Cubic Y12SiO20 from first principles

Y12SiO20 was derived from Bi12SiO20 (I23) by replacing Bi by Y.

Structure relaxed by r2SCAN in the program VASP. Also run on that structure: the hybrid HSE06@PBE (GPAW). Relaxed separately: PBE (VASP) and the machine-learned potential MACE-MPA-0.

Computing times, on virtual CPUs of a shared server
Method | k-points | One run
r2SCAN (VASP) | 3×3×3 | not given
r2SCAN (GPAW) | 3×3×3 | 38 min on 16 CPUs
PBE (VASP) | 3×3×3 | not given
r2SCAN+rVV10 (VASP) | 3×3×3 | not given
HSE06@PBE (GPAW) | 2×2×2 | 4.9 min on 16 CPUs
MACE-MPA-0 | n/a | 1.5 s on 1 CPU
One run is the wall time to compute the 33-atom cell from scratch, at fixed geometry with those k-points, plus any analysis of its bands, orbitals and charges, which differs between methods.

In PBE, the valence edge lies off the points of symmetry and was only roughly located, which at times puts the hole mass 10% or more off.

data_Y12SiO20
_symmetry_space_group_name_H-M 'I23'
_symmetry_Int_Tables_number 197
_cell_length_a 9.383
_cell_length_b 9.383
_cell_length_c 9.383
_cell_angle_alpha 90
_cell_angle_beta 90
_cell_angle_gamma 90
loop_
_atom_site_label
_atom_site_fract_x
_atom_site_fract_y
_atom_site_fract_z
O1 0.0991 0.0991 0.0991
O2 0.276 0.276 0.276
O3 0.0106 0.1703 0.3697
Si1 0 0 0
Y1 0.0031 0.3157 0.1896

Y has 8 O at 2.17 to 2.71 Å; Si has 4 O at 1.61 Å.

Band gap (eV): r2SCAN gives 3.47, HSE06@PBE gives 4.76, PBE gives 3.16
Formation energy (eV/atom): r2SCAN gives −3.646, PBE gives −3.307, MACE-MPA-0 gives −3.411
Volume per atom (Å³): r2SCAN gives 12.52, PBE gives 12.89, MACE-MPA-0 gives 13.41
Harmonic-mean electron mass (m_e): r2SCAN gives 3.040, PBE gives 2.434
Harmonic-mean hole mass (m_e): r2SCAN gives 1.74, PBE gives 2.39

In r2SCAN the gap is direct; the valence edge is mainly O p; the conduction edge is mainly Y d.

At 0 K, MACE-MPA-0 finds it unstable, with imaginary vibration at the zone centre (down to 44i cm⁻¹).